Relaxed structures: Al2TiO5

In Al2TiO5, one Ti atom in 6 was replaced by Sc, Mo or W. All runs used one cell of 48 atoms, in which the atoms and the lattice relaxed.

Sc substituting for Ti in Al2TiO5 (Cmcm), 1 in 6, relaxed in r2SCAN:
{"group": "Amm2", "cell": {"a": 9.658, "b": 10.847, "c": 9.379}, "sites": [["Al", "4c", 0.1932, 0, 0.4743], ["Al", "4c", 0.3053, 0, 0.1897], ["Al", "8f", 0.1933, 0.1684, 0.9736], ["Al", "8f", 0.307, 0.1679, 0.6936], ["O", "2a", 0, 0, 0.5711], ["O", "2b", 0.5, 0, 0.0972], ["O", "4c", 0.1262, 0, 0.2903], ["O", "4c", 0.1806, 0, 0.0198], ["O", "4c", 0.3116, 0, 0.6477], ["O", "4c", 0.3594, 0, 0.3698], ["O", "4d", 0, 0.1673, 0.0673], ["O", "4e", 0.5, 0.1751, 0.6077], ["O", "8f", 0.1327, 0.1678, 0.7889], ["O", "8f", 0.1822, 0.1661, 0.521], ["O", "8f", 0.3116, 0.1656, 0.1435], ["O", "8f", 0.3666, 0.1675, 0.8789], ["Sc", "2b", 0.5, 0, 0.5228], ["Ti", "2a", 0, 0, 0.1422], ["Ti", "4d", 0, 0.1665, 0.6486], ["Ti", "4e", 0.5, 0.1667, 0.0193]]}

Sc substituting for Ti in Al2TiO5 (Cmcm), 1 in 6, relaxed in PBEsol:
{"group": "Amm2", "cell": {"a": 9.628, "b": 10.881, "c": 9.392}, "sites": [["Al", "4c", 0.1931, 0, 0.4746], ["Al", "4c", 0.3056, 0, 0.1895], ["Al", "8f", 0.1929, 0.1683, 0.9739], ["Al", "8f", 0.3074, 0.1678, 0.6933], ["O", "2a", 0, 0, 0.5711], ["O", "2b", 0.5, 0, 0.097], ["O", "4c", 0.1258, 0, 0.2902], ["O", "4c", 0.1806, 0, 0.02], ["O", "4c", 0.3116, 0, 0.6475], ["O", "4c", 0.3602, 0, 0.3701], ["O", "4d", 0, 0.1672, 0.0675], ["O", "4e", 0.5, 0.1749, 0.6074], ["O", "8f", 0.132, 0.1678, 0.7888], ["O", "8f", 0.182, 0.1662, 0.5212], ["O", "8f", 0.312, 0.1657, 0.1433], ["O", "8f", 0.3673, 0.1674, 0.8789], ["Sc", "2b", 0.5, 0, 0.5232], ["Ti", "2a", 0, 0, 0.142], ["Ti", "4d", 0, 0.1665, 0.6477], ["Ti", "4e", 0.5, 0.1667, 0.0201]]}

Mo substituting for Ti in Al2TiO5 (Cmcm), 1 in 6, spin-polarized, relaxed in r2SCAN:
{"group": "Amm2", "cell": {"a": 9.733, "b": 10.768, "c": 9.376}, "sites": [["Al", "4c", 0.1917, 0, 0.4725], ["Al", "4c", 0.3021, 0, 0.1916], ["Al", "8f", 0.1943, 0.1672, 0.9738], ["Al", "8f", 0.3039, 0.1675, 0.694], ["Mo", "2b", 0.5, 0, 0.5188], ["O", "2a", 0, 0, 0.5695], ["O", "2b", 0.5, 0, 0.095], ["O", "4c", 0.1304, 0, 0.2874], ["O", "4c", 0.1829, 0, 0.0196], ["O", "4c", 0.3142, 0, 0.6479], ["O", "4c", 0.36, 0, 0.3746], ["O", "4d", 0, 0.1671, 0.0689], ["O", "4e", 0.5, 0.169, 0.6027], ["O", "8f", 0.1327, 0.1676, 0.7893], ["O", "8f", 0.1825, 0.1664, 0.5217], ["O", "8f", 0.3151, 0.1662, 0.1446], ["O", "8f", 0.3667, 0.1682, 0.8781], ["Ti", "2a", 0, 0, 0.1476], ["Ti", "4d", 0, 0.1671, 0.6499], ["Ti", "4e", 0.5, 0.1657, 0.0166]]}

Mo substituting for Ti in Al2TiO5 (Cmcm), 1 in 6, spin-polarized, relaxed in PBEsol:
{"group": "Amm2", "cell": {"a": 9.699, "b": 10.805, "c": 9.387}, "sites": [["Al", "4c", 0.1912, 0, 0.473], ["Al", "4c", 0.3032, 0, 0.1912], ["Al", "8f", 0.194, 0.1671, 0.974], ["Al", "8f", 0.3041, 0.1675, 0.6937], ["Mo", "2b", 0.5, 0, 0.5199], ["O", "2a", 0, 0, 0.5691], ["O", "2b", 0.5, 0, 0.0958], ["O", "4c", 0.1303, 0, 0.2873], ["O", "4c", 0.1829, 0, 0.0199], ["O", "4c", 0.3145, 0, 0.6478], ["O", "4c", 0.3612, 0, 0.3752], ["O", "4d", 0, 0.167, 0.0687], ["O", "4e", 0.5, 0.1683, 0.6015], ["O", "8f", 0.132, 0.1675, 0.7891], ["O", "8f", 0.1824, 0.1665, 0.5219], ["O", "8f", 0.3157, 0.1663, 0.1447], ["O", "8f", 0.3672, 0.168, 0.8782], ["Ti", "2a", 0, 0, 0.147], ["Ti", "4d", 0, 0.1672, 0.649], ["Ti", "4e", 0.5, 0.1658, 0.0175]]}

W substituting for Ti in Al2TiO5 (Cmcm), 1 in 6, spin-polarized, relaxed in r2SCAN:
{"group": "Amm2", "cell": {"a": 9.746, "b": 10.772, "c": 9.372}, "sites": [["Al", "4c", 0.1909, 0, 0.4723], ["Al", "4c", 0.3022, 0, 0.1918], ["Al", "8f", 0.1947, 0.167, 0.9739], ["Al", "8f", 0.3027, 0.1679, 0.6942], ["O", "2a", 0, 0, 0.5691], ["O", "2b", 0.5, 0, 0.0965], ["O", "4c", 0.1305, 0, 0.2873], ["O", "4c", 0.1827, 0, 0.0196], ["O", "4c", 0.3145, 0, 0.6477], ["O", "4c", 0.3601, 0, 0.3752], ["O", "4d", 0, 0.1672, 0.069], ["O", "4e", 0.5, 0.1691, 0.6003], ["O", "8f", 0.1323, 0.1675, 0.7895], ["O", "8f", 0.1825, 0.1664, 0.5219], ["O", "8f", 0.3147, 0.1662, 0.1448], ["O", "8f", 0.3663, 0.168, 0.8777], ["Ti", "2a", 0, 0, 0.1474], ["Ti", "4d", 0, 0.1673, 0.6498], ["Ti", "4e", 0.5, 0.1654, 0.0165], ["W", "2b", 0.5, 0, 0.5203]]}

W substituting for Ti in Al2TiO5 (Cmcm), 1 in 6, spin-polarized, relaxed in PBEsol:
{"group": "Amm2", "cell": {"a": 9.718, "b": 10.808, "c": 9.383}, "sites": [["Al", "4c", 0.1895, 0, 0.4727], ["Al", "4c", 0.3034, 0, 0.1913], ["Al", "8f", 0.1947, 0.1669, 0.974], ["Al", "8f", 0.3023, 0.168, 0.6944], ["O", "2a", 0, 0, 0.5683], ["O", "2b", 0.5, 0, 0.0982], ["O", "4c", 0.1307, 0, 0.2872], ["O", "4c", 0.1828, 0, 0.0202], ["O", "4c", 0.3155, 0, 0.6475], ["O", "4c", 0.3616, 0, 0.3764], ["O", "4d", 0, 0.167, 0.0688], ["O", "4e", 0.5, 0.1677, 0.5977], ["O", "8f", 0.1315, 0.1672, 0.7895], ["O", "8f", 0.1825, 0.1664, 0.5222], ["O", "8f", 0.3154, 0.1664, 0.145], ["O", "8f", 0.3666, 0.1677, 0.8774], ["Ti", "2a", 0, 0, 0.1465], ["Ti", "4d", 0, 0.1676, 0.6488], ["Ti", "4e", 0.5, 0.1652, 0.0175], ["W", "2b", 0.5, 0, 0.5213]]}
